Relaxed structures: Ti3In

In Ti3In, one In atom in 8 was replaced by Ge or Au. All runs used one cell of 32 atoms, in which the atoms and the lattice relaxed.

Ti3In (Pm-3m), relaxed in r2SCAN (our DFT code):
{"group": "Pm-3m", "cell": {"a": 4.154}, "sites": [["In", "1a", 0, 0, 0], ["Ti", "3c", 0, 0.5, 0.5]]}

Ti3In (Pm-3m), relaxed in BLYP (VASP):
{"group": "Pm-3m", "cell": {"a": 4.213}, "sites": [["In", "1a", 0, 0, 0], ["Ti", "3c", 0, 0.5, 0.5]]}

Ti3In (Pm-3m), relaxed in TM (VASP):
{"group": "Pm-3m", "cell": {"a": 4.136}, "sites": [["In", "1a", 0, 0, 0], ["Ti", "3c", 0, 0.5, 0.5]]}

Ti3In (Pm-3m), relaxed in r2SCAN+SOC (our DFT code):
{"group": "Pm-3m", "cell": {"a": 4.153}, "sites": [["In", "1a", 0, 0, 0], ["Ti", "3c", 0, 0.5, 0.5]]}

Ti3In (Pm-3m), relaxed in HSE06 (our DFT code):
{"group": "Pm-3m", "cell": {"a": 4.15}, "sites": [["In", "1a", 0, 0, 0], ["Ti", "3c", 0, 0.5, 0.5]]}

Ti3In (Pm-3m), relaxed in HSE12s (our DFT code):
{"group": "Pm-3m", "cell": {"a": 4.153}, "sites": [["In", "1a", 0, 0, 0], ["Ti", "3c", 0, 0.5, 0.5]]}

Ti3In (Pm-3m), relaxed in rev-vdW-DF2 (CP2K):
{"group": "Pm-3m", "cell": {"a": 4.146}, "sites": [["In", "1a", 0, 0, 0], ["Ti", "3c", 0, 0.5, 0.5]]}

Ge substituting for In in Ti3In (Pm-3m), 1 in 8, relaxed in r2SCAN (our DFT code):
{"group": "Pm-3m", "cell": {"a": 8.267}, "sites": [["Ge", "1a", 0, 0, 0], ["In", "1b", 0.5, 0.5, 0.5], ["In", "3c", 0, 0.5, 0.5], ["In", "3d", 0, 0, 0.5], ["Ti", "12i", 0, 0.2443, 0.2443], ["Ti", "12j", 0.2495, 0.2495, 0.5]]}

Ge substituting for In in Ti3In (Pm-3m), 1 in 8, relaxed in PBEsol (our DFT code):
{"group": "Pm-3m", "cell": {"a": 8.181}, "sites": [["Ge", "1a", 0, 0, 0], ["In", "1b", 0.5, 0.5, 0.5], ["In", "3c", 0, 0.5, 0.5], ["In", "3d", 0, 0, 0.5], ["Ti", "12i", 0, 0.2442, 0.2442], ["Ti", "12j", 0.2492, 0.2492, 0.5]]}

Ge substituting for In in Ti3In (Pm-3m), 1 in 8, relaxed in TM (VASP):
{"group": "Pm-3m", "cell": {"a": 8.235}, "sites": [["Ge", "1a", 0, 0, 0], ["In", "1b", 0.5, 0.5, 0.5], ["In", "3c", 0, 0.5, 0.5], ["In", "3d", 0, 0, 0.5], ["Ti", "12i", 0, 0.2446, 0.2446], ["Ti", "12j", 0.2495, 0.2495, 0.5]]}

Ge substituting for In in Ti3In (Pm-3m), 1 in 8, relaxed in r2SCAN+SOC (our DFT code):
{"group": "Pm-3m", "cell": {"a": 8.265}, "sites": [["Ge", "1a", 0, 0, 0], ["In", "1b", 0.5, 0.5, 0.5], ["In", "3c", 0, 0.5, 0.5], ["In", "3d", 0, 0, 0.5], ["Ti", "12i", 0, 0.2443, 0.2443], ["Ti", "12j", 0.2495, 0.2495, 0.5]]}

Ge substituting for In in Ti3In (Pm-3m), 1 in 8, relaxed in HSE06 (our DFT code):
{"group": "Pm-3m", "cell": {"a": 8.261}, "sites": [["Ge", "1a", 0, 0, 0], ["In", "1b", 0.5, 0.5, 0.5], ["In", "3c", 0, 0.5, 0.5], ["In", "3d", 0, 0, 0.5], ["Ti", "12i", 0, 0.2439, 0.2439], ["Ti", "12j", 0.2503, 0.2503, 0.5]]}

Ge substituting for In in Ti3In (Pm-3m), 1 in 8, relaxed in rev-vdW-DF2 (CP2K):
{"group": "Pm-3m", "cell": {"a": 8.254}, "sites": [["Ge", "1a", 0, 0, 0], ["In", "1b", 0.5, 0.5, 0.5], ["In", "3c", 0, 0.5, 0.5], ["In", "3d", 0, 0, 0.5], ["Ti", "12i", 0, 0.2443, 0.2443], ["Ti", "12j", 0.2493, 0.2493, 0.5]]}

Au substituting for In in Ti3In (Pm-3m), 1 in 8, relaxed in r2SCAN (our DFT code):
{"group": "Pm-3m", "cell": {"a": 8.282}, "sites": [["Au", "1a", 0, 0, 0], ["In", "1b", 0.5, 0.5, 0.5], ["In", "3c", 0, 0.5, 0.5], ["In", "3d", 0, 0, 0.5], ["Ti", "12i", 0, 0.2481, 0.2481], ["Ti", "12j", 0.2492, 0.2492, 0.5]]}

Au substituting for In in Ti3In (Pm-3m), 1 in 8, relaxed in PBEsol (our DFT code):
{"group": "Pm-3m", "cell": {"a": 8.197}, "sites": [["Au", "1a", 0, 0, 0], ["In", "1b", 0.5, 0.5, 0.5], ["In", "3c", 0, 0.5, 0.5], ["In", "3d", 0, 0, 0.5], ["Ti", "12i", 0, 0.2481, 0.2481], ["Ti", "12j", 0.2493, 0.2493, 0.5]]}

Au substituting for In in Ti3In (Pm-3m), 1 in 8, relaxed in BLYP (VASP):
{"group": "Pm-3m", "cell": {"a": 8.403}, "sites": [["Au", "1a", 0, 0, 0], ["In", "1b", 0.5, 0.5, 0.5], ["In", "3c", 0, 0.5, 0.5], ["In", "3d", 0, 0, 0.5], ["Ti", "12i", 0, 0.2483, 0.2483], ["Ti", "12j", 0.2494, 0.2494, 0.5]]}

Au substituting for In in Ti3In (Pm-3m), 1 in 8, relaxed in TM (VASP):
{"group": "Pm-3m", "cell": {"a": 8.252}, "sites": [["Au", "1a", 0, 0, 0], ["In", "1b", 0.5, 0.5, 0.5], ["In", "3c", 0, 0.5, 0.5], ["In", "3d", 0, 0, 0.5], ["Ti", "12i", 0, 0.2481, 0.2481], ["Ti", "12j", 0.2496, 0.2496, 0.5]]}

Au substituting for In in Ti3In (Pm-3m), 1 in 8, relaxed in r2SCAN+SOC (our DFT code):
{"group": "Pm-3m", "cell": {"a": 8.278}, "sites": [["Au", "1a", 0, 0, 0], ["In", "1b", 0.5, 0.5, 0.5], ["In", "3c", 0, 0.5, 0.5], ["In", "3d", 0, 0, 0.5], ["Ti", "12i", 0, 0.2478, 0.2478], ["Ti", "12j", 0.2492, 0.2492, 0.5]]}

Au substituting for In in Ti3In (Pm-3m), 1 in 8, relaxed in HSE06 (our DFT code):
{"group": "Pm-3m", "cell": {"a": 8.274}, "sites": [["Au", "1a", 0, 0, 0], ["In", "1b", 0.5, 0.5, 0.5], ["In", "3c", 0, 0.5, 0.5], ["In", "3d", 0, 0, 0.5], ["Ti", "12i", 0, 0.2486, 0.2486], ["Ti", "12j", 0.249, 0.249, 0.5]]}

Au substituting for In in Ti3In (Pm-3m), 1 in 8, relaxed in HSE12s (our DFT code):
{"group": "Pm-3m", "cell": {"a": 8.279}, "sites": [["Au", "1a", 0, 0, 0], ["In", "1b", 0.5, 0.5, 0.5], ["In", "3c", 0, 0.5, 0.5], ["In", "3d", 0, 0, 0.5], ["Ti", "12i", 0, 0.2486, 0.2486], ["Ti", "12j", 0.249, 0.249, 0.5]]}

Au substituting for In in Ti3In (Pm-3m), 1 in 8, relaxed in rev-vdW-DF2 (CP2K):
{"group": "Pm-3m", "cell": {"a": 8.266}, "sites": [["Au", "1a", 0, 0, 0], ["In", "1b", 0.5, 0.5, 0.5], ["In", "3c", 0, 0.5, 0.5], ["In", "3d", 0, 0, 0.5], ["Ti", "12i", 0, 0.2477, 0.2477], ["Ti", "12j", 0.2493, 0.2493, 0.5]]}
